Relaxed structures: Ti4Ni4Ge3Si5

In Ti4Ni4Ge3Si5, one Ni atom in 8 (site 1 of 4) was replaced by Mn, Co or Pt. All runs used one cell of 32 atoms, in which the atoms and the lattice relaxed.

Ti4Ni4Ge3Si5 (Pm), relaxed in r2SCAN:
{"group": "Pm", "cell": {"a": 5.803, "b": 2.997, "c": 13.182, "beta": 90.89}, "sites": [["Ge", "1a", 0.8056, 0, 0.8004], ["Ge", "1b", 0.1642, 0.5, 0.2103], ["Ge", "1b", 0.7102, 0.5, 0.5413], ["Ni", "1a", 0.0252, 0, 0.6119], ["Ni", "1a", 0.9933, 0, 0.078], ["Ni", "1b", 0.0162, 0.5, 0.9091], ["Ni", "1b", 0.4777, 0.5, 0.846], ["Si", "1a", 0.3166, 0, 0.9595], ["Si", "1a", 0.32, 0, 0.4863], ["Si", "1a", 0.8276, 0, 0.257], ["Si", "1b", 0.1548, 0.5, 0.7388], ["Si", "1b", 0.6899, 0.5, 0.009], ["Ti", "1a", 0.4807, 0, 0.6672], ["Ti", "1a", 0.4947, 0, 0.1386], ["Ti", "1b", 0.0116, 0.5, 0.4026], ["Ti", "1b", 0.5119, 0.5, 0.3438]]}

Ti4Ni4Ge3Si5 (Pm), relaxed in PBEsol:
{"group": "Pm", "cell": {"a": 5.813, "b": 2.947, "c": 13.124, "beta": 90.79}, "sites": [["Ge", "1a", 0.8025, 0, 0.8005], ["Ge", "1b", 0.167, 0.5, 0.2105], ["Ge", "1b", 0.7081, 0.5, 0.54], ["Ni", "1a", 0.0225, 0, 0.609], ["Ni", "1a", 0.993, 0, 0.0782], ["Ni", "1b", 0.0184, 0.5, 0.9094], ["Ni", "1b", 0.4766, 0.5, 0.8454], ["Si", "1a", 0.316, 0, 0.9614], ["Si", "1a", 0.3199, 0, 0.4873], ["Si", "1a", 0.8277, 0, 0.2574], ["Si", "1b", 0.1549, 0.5, 0.738], ["Si", "1b", 0.6914, 0.5, 0.0088], ["Ti", "1a", 0.4807, 0, 0.6677], ["Ti", "1a", 0.4969, 0, 0.14], ["Ti", "1b", 0.0123, 0.5, 0.4031], ["Ti", "1b", 0.5122, 0.5, 0.3433]]}

Ti4Ni4Ge3Si5 (Pm), relaxed in r2SCAN+rVV10:
{"group": "Pm", "cell": {"a": 5.794, "b": 2.981, "c": 13.162, "beta": 90.89}, "sites": [["Ge", "1a", 0.8055, 0, 0.8003], ["Ge", "1b", 0.1644, 0.5, 0.2104], ["Ge", "1b", 0.7099, 0.5, 0.5411], ["Ni", "1a", 0.0244, 0, 0.6116], ["Ni", "1a", 0.9935, 0, 0.0779], ["Ni", "1b", 0.0164, 0.5, 0.9092], ["Ni", "1b", 0.478, 0.5, 0.8458], ["Si", "1a", 0.3168, 0, 0.9598], ["Si", "1a", 0.32, 0, 0.4866], ["Si", "1a", 0.8275, 0, 0.2569], ["Si", "1b", 0.1547, 0.5, 0.7389], ["Si", "1b", 0.6899, 0.5, 0.0089], ["Ti", "1a", 0.481, 0, 0.6673], ["Ti", "1a", 0.4947, 0, 0.1388], ["Ti", "1b", 0.0115, 0.5, 0.4027], ["Ti", "1b", 0.5118, 0.5, 0.3438]]}

Ti4Ni4Ge3Si5 (Pm), relaxed in HSE06:
{"group": "Pm", "cell": {"a": 5.814, "b": 2.957, "c": 13.213, "beta": 91.22}, "sites": [["Ge", "1a", 0.8031, 0, 0.7999], ["Ge", "1b", 0.1663, 0.5, 0.2126], ["Ge", "1b", 0.7134, 0.5, 0.5417], ["Ni", "1a", 0.0277, 0, 0.6116], ["Ni", "1a", 0.9943, 0, 0.0791], ["Ni", "1b", 0.0143, 0.5, 0.9087], ["Ni", "1b", 0.4795, 0.5, 0.8473], ["Si", "1a", 0.3143, 0, 0.9593], ["Si", "1a", 0.3195, 0, 0.4852], ["Si", "1a", 0.8242, 0, 0.2555], ["Si", "1b", 0.1577, 0.5, 0.7408], ["Si", "1b", 0.691, 0.5, 0.0088], ["Ti", "1a", 0.4783, 0, 0.6653], ["Ti", "1a", 0.4921, 0, 0.1371], ["Ti", "1b", 0.0098, 0.5, 0.4028], ["Ti", "1b", 0.5144, 0.5, 0.3443]]}

Mn substituting for Ni (site 1 of 4) in Ti4Ni4Ge3Si5 (Pm), 1 in 8, relaxed in r2SCAN:
32
Lattice="0 -6.011 0 5.8169 -3.0055 -0.0262 -0.0569 3.0055 13.1026" pbc="T T T"
Si 3.928 -6.004 0.554
Si 3.928 -3.012 0.554
Ni 5.709 -7.514 1.144
Ni 5.655 -4.508 1.162
Ni 2.996 -1.503 2.044
Mn 3.029 -4.508 2.202
Ge 1.081 -3.011 2.577
Ge 1.081 0.006 2.577
Si 4.9 -7.514 3.421
Si 4.976 -4.508 3.41
Ti 3.002 -5.962 4.288
Ti 3.002 -3.054 4.288
Ni 5.688 -5.989 5.043
Ni 5.688 -3.028 5.043
Ge 1.658 -4.508 6.005
Ge 1.715 -1.503 5.988
Si 3.945 -6.019 6.685
Si 3.945 -2.997 6.685
Ti 5.731 -4.508 7.783
Ti 5.715 -1.503 7.801
Ti 2.817 -4.508 8.566
Ti 2.82 -1.503 8.59
Si 0.966 -3.003 9.727
Si 0.966 -0.002 9.727
Ge 4.815 -4.508 10.31
Ge 4.833 -1.503 10.354
Ti 2.889 -3.01 11.27
Ti 2.889 0.004 11.27
Ni -0.027 -2.973 12.071
Ni -0.027 -0.033 12.071
Si 1.777 -1.503 12.998
Si 1.698 1.503 12.962

Mn substituting for Ni (site 1 of 4) in Ti4Ni4Ge3Si5 (Pm), 1 in 8, relaxed in PBEsol:
32
Lattice="0 -5.9133 0 5.8287 -2.9567 -0.0206 -0.0448 2.9567 13.0393" pbc="T T T"
Si 3.943 -5.907 0.528
Si 3.943 -2.963 0.528
Ni 5.709 -7.392 1.137
Ni 5.657 -4.435 1.158
Ni 3.016 -1.478 2.039
Mn 3.05 -4.435 2.187
Ge 1.109 -2.959 2.556
Ge 1.109 0.002 2.556
Si 4.916 -7.392 3.416
Si 4.99 -4.435 3.415
Ti 3.011 -5.868 4.266
Ti 3.011 -3.002 4.266
Ni 5.712 -5.902 5.066
Ni 5.712 -2.968 5.066
Ge 1.682 -4.435 5.998
Ge 1.725 -1.478 5.977
Si 3.952 -5.913 6.647
Si 3.952 -2.957 6.647
Ti 5.742 -4.435 7.745
Ti 5.72 -1.478 7.759
Ti 2.828 -4.435 8.542
Ti 2.837 -1.478 8.562
Si 0.974 -2.957 9.673
Si 0.974 0 9.673
Ge 4.825 -4.435 10.264
Ge 4.839 -1.478 10.314
Ti 2.892 -2.96 11.196
Ti 2.892 0.004 11.196
Ni -0.009 -2.922 12.015
Ni -0.009 -0.034 12.015
Si 1.791 -1.478 12.946
Si 1.705 1.478 12.905

Mn substituting for Ni (site 1 of 4) in Ti4Ni4Ge3Si5 (Pm), 1 in 8, relaxed in r2SCAN+rVV10:
32
Lattice="0 -5.9806 0 5.8081 -2.9903 -0.0256 -0.0555 2.9903 13.0848" pbc="T T T"
Si 3.921 -5.975 0.55
Si 3.921 -2.995 0.55
Ni 5.7 -7.476 1.141
Ni 5.643 -4.485 1.159
Ni 2.989 -1.495 2.044
Mn 3.021 -4.485 2.197
Ge 1.08 -2.995 2.573
Ge 1.08 0.005 2.573
Si 4.893 -7.476 3.416
Si 4.968 -4.485 3.407
Ti 2.995 -5.934 4.283
Ti 2.995 -3.037 4.283
Ni 5.686 -5.96 5.041
Ni 5.686 -3.01 5.041
Ge 1.659 -4.485 6.002
Ge 1.715 -1.495 5.985
Si 3.94 -5.986 6.672
Si 3.94 -2.985 6.672
Ti 5.725 -4.485 7.773
Ti 5.704 -1.495 7.789
Ti 2.814 -4.485 8.555
Ti 2.821 -1.495 8.579
Si 0.967 -2.989 9.714
Si 0.967 -0.001 9.714
Ge 4.81 -4.485 10.293
Ge 4.827 -1.495 10.342
Ti 2.886 -2.995 11.253
Ti 2.886 0.005 11.253
Ni -0.026 -2.957 12.057
Ni -0.026 -0.033 12.057
Si 1.696 1.495 12.949
Si 1.776 -1.495 12.981

Mn substituting for Ni (site 1 of 4) in Ti4Ni4Ge3Si5 (Pm), 1 in 8, relaxed in HSE06:
32
Lattice="0 -5.9291 0 5.8273 -2.9646 -0.045 -0.0993 2.9646 13.1361" pbc="T T T"
Si 3.915 -5.916 0.56
Si 3.915 -2.977 0.56
Ni 5.711 -7.411 1.118
Ni 5.639 -4.447 1.147
Ni 2.995 -1.482 2.051
Mn 3.006 -4.447 2.233
Ge 1.096 -2.969 2.542
Ge 1.096 0.005 2.542
Si 4.911 -7.411 3.398
Si 4.993 -4.447 3.398
Ti 3.022 -5.868 4.308
Ti 3.022 -3.026 4.308
Ni 5.673 -5.911 5.049
Ni 5.673 -2.982 5.049
Ge 1.63 -4.447 6.014
Ge 1.685 -1.482 5.983
Si 3.937 -5.95 6.699
Si 3.937 -2.944 6.699
Ti 5.728 -4.447 7.779
Ti 5.716 -1.482 7.799
Ti 2.788 -4.447 8.567
Ti 2.776 -1.482 8.591
Si 0.963 -2.965 9.773
Si 0.963 0.001 9.773
Ge 4.78 -4.447 10.292
Ge 4.786 -1.482 10.315
Ti 2.878 -2.975 11.326
Ti 2.878 0.01 11.326
Ni -0.075 -2.953 12.08
Ni -0.075 -0.011 12.08
Si 1.686 -1.482 12.993
Si 1.655 1.482 13.015

Co substituting for Ni (site 1 of 4) in Ti4Ni4Ge3Si5 (Pm), 1 in 8, relaxed in r2SCAN:
32
Lattice="0 -5.9961 0 5.8014 -2.9981 -0.0423 -0.093 2.9981 13.1501" pbc="T T T"
Si 3.937 -5.985 0.533
Si 3.937 -3.01 0.533
Ni 5.683 -7.495 1.149
Ni 5.691 -4.497 1.15
Co 3.006 -4.497 2.042
Ni 3.005 -1.499 2.025
Ge 1.114 -3.007 2.598
Ge 1.114 0.009 2.598
Si 4.889 -7.495 3.407
Si 4.877 -4.497 3.358
Ti 2.984 -5.986 4.342
Ti 2.984 -3.009 4.342
Ni 5.627 -5.959 5.035
Ni 5.627 -3.035 5.035
Ge 1.621 -4.497 6.004
Ge 1.653 -1.499 6.02
Si 3.908 -5.997 6.714
Si 3.908 -2.997 6.714
Ti 5.681 -4.497 7.813
Ti 5.678 -1.499 7.818
Ti 2.772 -4.497 8.597
Ti 2.778 -1.499 8.61
Si 0.935 -2.995 9.768
Si 0.935 -0.003 9.768
Ge 4.772 -4.497 10.35
Ge 4.785 -1.499 10.366
Ti 2.854 -2.995 11.312
Ti 2.854 -0.003 11.312
Ni -0.05 -2.985 12.129
Ni -0.05 -0.013 12.129
Si 1.694 1.499 13.011
Si 1.733 -1.499 13.056

Co substituting for Ni (site 1 of 4) in Ti4Ni4Ge3Si5 (Pm), 1 in 8, relaxed in PBEsol:
32
Lattice="0 -5.8939 0 5.8143 -2.947 -0.0394 -0.087 2.947 13.0922" pbc="T T T"
Si 3.953 -5.883 0.507
Si 3.953 -2.958 0.507
Ni 5.687 -7.367 1.142
Ni 5.695 -4.42 1.142
Co 3.018 -4.42 2.039
Ni 3.022 -1.473 2.022
Ge 1.137 -5.887 2.587
Ge 1.137 -2.954 2.587
Si 4.902 -7.367 3.403
Si 4.891 -4.42 3.358
Ti 2.997 -5.884 4.319
Ti 2.997 -2.957 4.319
Ni 5.651 -5.862 5.061
Ni 5.651 -2.979 5.061
Ge 1.643 -4.42 5.995
Ge 1.669 -1.473 6.007
Si 3.915 -5.892 6.679
Si 3.915 -2.949 6.679
Ti 5.696 -4.42 7.772
Ti 5.689 -1.473 7.776
Ti 2.777 -4.42 8.571
Ti 2.785 -1.473 8.581
Si 0.94 -2.945 9.721
Si 0.94 -0.002 9.721
Ge 4.772 -4.42 10.301
Ge 4.784 -1.473 10.317
Ti 2.854 -2.942 11.245
Ti 2.854 -0.005 11.245
Ni -0.042 -2.934 12.073
Ni -0.042 -0.013 12.073
Si 1.731 -1.473 13
Si 1.697 1.473 12.958

Co substituting for Ni (site 1 of 4) in Ti4Ni4Ge3Si5 (Pm), 1 in 8, relaxed in r2SCAN+rVV10:
32
Lattice="0 -5.9658 0 5.7937 -2.9829 -0.0424 -0.0932 2.9829 13.1286" pbc="T T T"
Si 3.931 -5.955 0.53
Si 3.931 -2.994 0.53
Ni 5.673 -7.457 1.145
Ni 5.681 -4.474 1.145
Co 2.999 -4.474 2.041
Ni 2.998 -1.491 2.024
Ge 1.112 -2.991 2.595
Ge 1.112 0.009 2.595
Si 4.882 -7.457 3.4
Si 4.871 -4.474 3.354
Ti 2.979 -5.956 4.333
Ti 2.979 -2.993 4.333
Ni 5.624 -5.931 5.033
Ni 5.624 -3.018 5.033
Ge 1.623 -4.474 5.998
Ge 1.653 -1.491 6.013
Si 3.903 -5.967 6.701
Si 3.903 -2.982 6.701
Ti 5.676 -4.474 7.798
Ti 5.672 -1.491 7.802
Ti 2.768 -4.474 8.583
Ti 2.774 -1.491 8.596
Si 0.934 -2.98 9.753
Si 0.934 -0.003 9.753
Ge 4.765 -4.474 10.33
Ge 4.778 -1.491 10.345
Ti 2.851 -2.98 11.291
Ti 2.851 -0.003 11.291
Ni -0.052 -2.971 12.11
Ni -0.052 -0.012 12.11
Si 1.728 -1.491 13.035
Si 1.691 1.491 12.991

Co substituting for Ni (site 1 of 4) in Ti4Ni4Ge3Si5 (Pm), 1 in 8, relaxed in HSE06:
32
Lattice="0 -5.9239 0 5.8187 -2.962 -0.0645 -0.1436 2.962 13.1503" pbc="T T T"
Si 3.947 -5.907 0.546
Si 3.947 -2.979 0.546
Ni 5.693 -7.405 1.124
Ni 5.713 -4.443 1.128
Co 2.984 -4.443 2.019
Ni 2.983 -1.481 2.014
Ge 1.123 -5.912 2.587
Ge 1.123 -2.974 2.587
Si 4.861 -4.443 3.313
Si 4.88 -7.405 3.354
Ti 2.993 -5.913 4.355
Ti 2.993 -2.973 4.355
Ni 5.61 -5.895 5.01
Ni 5.61 -2.991 5.01
Ge 1.581 -4.443 5.987
Ge 1.607 -1.481 6.001
Si 3.904 -5.929 6.712
Si 3.904 -2.957 6.712
Ti 5.682 -4.443 7.788
Ti 5.679 -1.481 7.792
Ti 2.735 -4.443 8.575
Ti 2.736 -1.481 8.593
Si 0.927 -2.961 9.79
Si 0.927 -0.001 9.79
Ge 4.74 -4.443 10.3
Ge 4.752 -1.481 10.312
Ti 2.847 -2.958 11.33
Ti 2.847 -0.004 11.33
Ni -0.102 -2.954 12.114
Ni -0.102 -0.008 12.114
Si 1.639 1.481 13.003
Si 1.676 -1.481 13.051

Pt substituting for Ni (site 1 of 4) in Ti4Ni4Ge3Si5 (Pm), 1 in 8, relaxed in r2SCAN:
32
Lattice="0 -6.0633 0 5.8241 -3.0316 -0.0464 -0.1022 3.0316 13.1936" pbc="T T T"
Si 4.022 -6.15 0.447
Si 4.022 -2.945 0.447
Ni 5.754 -4.547 1.146
Ni 5.746 -7.579 1.167
Pt 3.028 -4.547 1.987
Ni 3.006 -1.516 2.008
Ge 1.05 -2.99 2.686
Ge 1.05 -0.042 2.686
Si 4.882 -7.579 3.4
Si 4.913 -4.547 3.534
Ti 2.978 -6.095 4.395
Ti 2.978 -3 4.395
Ni 5.642 -6.135 5.089
Ni 5.642 -2.96 5.089
Ge 1.603 -1.516 6.044
Ge 1.672 -4.547 6.055
Si 3.907 -6.064 6.763
Si 3.907 -3.03 6.763
Ti 5.683 -4.547 7.843
Ti 5.698 -1.516 7.828
Ti 2.779 -4.547 8.643
Ti 2.778 -1.516 8.633
Si 0.922 -3.032 9.778
Si 0.922 0.001 9.778
Ge 4.796 -4.547 10.384
Ge 4.794 -1.516 10.368
Ti 2.859 -3.026 11.308
Ti 2.859 -0.006 11.308
Ni -0.04 -3.046 12.142
Ni -0.04 0.015 12.142
Si 1.659 -1.516 12.969
Si 1.729 1.516 13.034

Pt substituting for Ni (site 1 of 4) in Ti4Ni4Ge3Si5 (Pm), 1 in 8, relaxed in PBEsol:
32
Lattice="0 -5.9511 0 5.8404 -2.9755 -0.0428 -0.0948 2.9755 13.1346" pbc="T T T"
Si 4.041 -6.028 0.419
Si 4.041 -2.898 0.419
Ni 5.748 -4.463 1.139
Ni 5.758 -7.439 1.155
Pt 3.038 -4.463 1.99
Ni 3.017 -1.488 1.999
Ge 1.066 -2.931 2.68
Ge 1.066 -0.045 2.68
Si 4.892 -7.439 3.392
Si 4.92 -4.463 3.543
Ti 2.987 -5.988 4.37
Ti 2.987 -2.939 4.37
Ni 5.674 -6.03 5.114
Ni 5.674 -2.896 5.114
Ge 1.617 -1.488 6.035
Ge 1.7 -4.463 6.052
Si 3.921 -5.952 6.721
Si 3.921 -2.974 6.721
Ti 5.696 -4.463 7.803
Ti 5.716 -1.488 7.784
Ti 2.796 -4.463 8.62
Ti 2.788 -1.488 8.603
Si 0.932 -2.978 9.727
Si 0.932 0.002 9.727
Ge 4.807 -4.463 10.343
Ge 4.798 -1.488 10.316
Ti 2.864 -2.972 11.239
Ti 2.864 -0.003 11.239
Ni -0.026 -2.994 12.085
Ni -0.026 0.018 12.085
Si 1.677 -1.488 12.917
Si 1.728 1.488 12.984

Pt substituting for Ni (site 1 of 4) in Ti4Ni4Ge3Si5 (Pm), 1 in 8, relaxed in r2SCAN+rVV10:
32
Lattice="0 -6.0291 0 5.8155 -3.0146 -0.0471 -0.1039 3.0146 13.1778" pbc="T T T"
Si 4.015 -6.115 0.442
Si 4.015 -2.929 0.442
Ni 5.74 -4.522 1.141
Ni 5.738 -7.536 1.163
Pt 3.02 -4.522 1.988
Ni 2.997 -1.507 2.006
Ge 1.047 -2.971 2.684
Ge 1.047 -0.043 2.684
Si 4.874 -7.536 3.394
Si 4.904 -4.522 3.53
Ti 2.971 -6.062 4.388
Ti 2.971 -2.982 4.388
Ni 5.637 -6.101 5.088
Ni 5.637 -2.942 5.088
Ge 1.6 -1.507 6.041
Ge 1.673 -4.522 6.052
Si 3.9 -6.03 6.75
Si 3.9 -3.014 6.75
Ti 5.674 -4.522 7.831
Ti 5.69 -1.507 7.816
Ti 2.775 -4.522 8.633
Ti 2.774 -1.507 8.623
Si 0.921 -3.015 9.766
Si 0.921 0.001 9.766
Ge 4.787 -4.522 10.368
Ge 4.785 -1.507 10.353
Ti 2.854 -3.009 11.292
Ti 2.854 -0.006 11.292
Ni -0.042 -3.028 12.129
Ni -0.042 0.014 12.129
Si 1.658 -1.507 12.956
Si 1.723 1.507 13.02

Pt substituting for Ni (site 1 of 4) in Ti4Ni4Ge3Si5 (Pm), 1 in 8, relaxed in HSE06:
32
Lattice="0 -5.9671 0 5.8357 -2.9835 -0.0621 -0.1376 2.9835 13.2484" pbc="T T T"
Si 4.035 -6.051 0.433
Si 4.035 -2.9 0.433
Ni 5.764 -4.475 1.139
Ni 5.763 -7.459 1.168
Pt 3.015 -4.475 1.979
Ni 3.004 -1.492 1.987
Ge 1.06 -2.939 2.702
Ge 1.06 -0.045 2.702
Si 4.872 -7.459 3.393
Si 4.899 -4.475 3.487
Ti 2.984 -5.994 4.429
Ti 2.984 -2.956 4.429
Ni 5.627 -5.999 5.099
Ni 5.627 -2.952 5.099
Ge 1.628 -4.475 6.068
Ge 1.59 -1.492 6.075
Si 3.899 -5.968 6.791
Si 3.899 -2.982 6.791
Ti 5.696 -1.492 7.848
Ti 5.684 -4.475 7.856
Ti 2.747 -4.475 8.66
Ti 2.749 -1.492 8.659
Si 0.917 -2.981 9.834
Si 0.917 -0.002 9.834
Ge 4.759 -4.475 10.378
Ge 4.768 -1.492 10.372
Ti 2.846 -2.973 11.365
Ti 2.846 -0.011 11.365
Ni -0.077 -2.992 12.18
Ni -0.077 0.009 12.18
Si 1.628 -1.492 13.031
Si 1.695 1.492 13.09
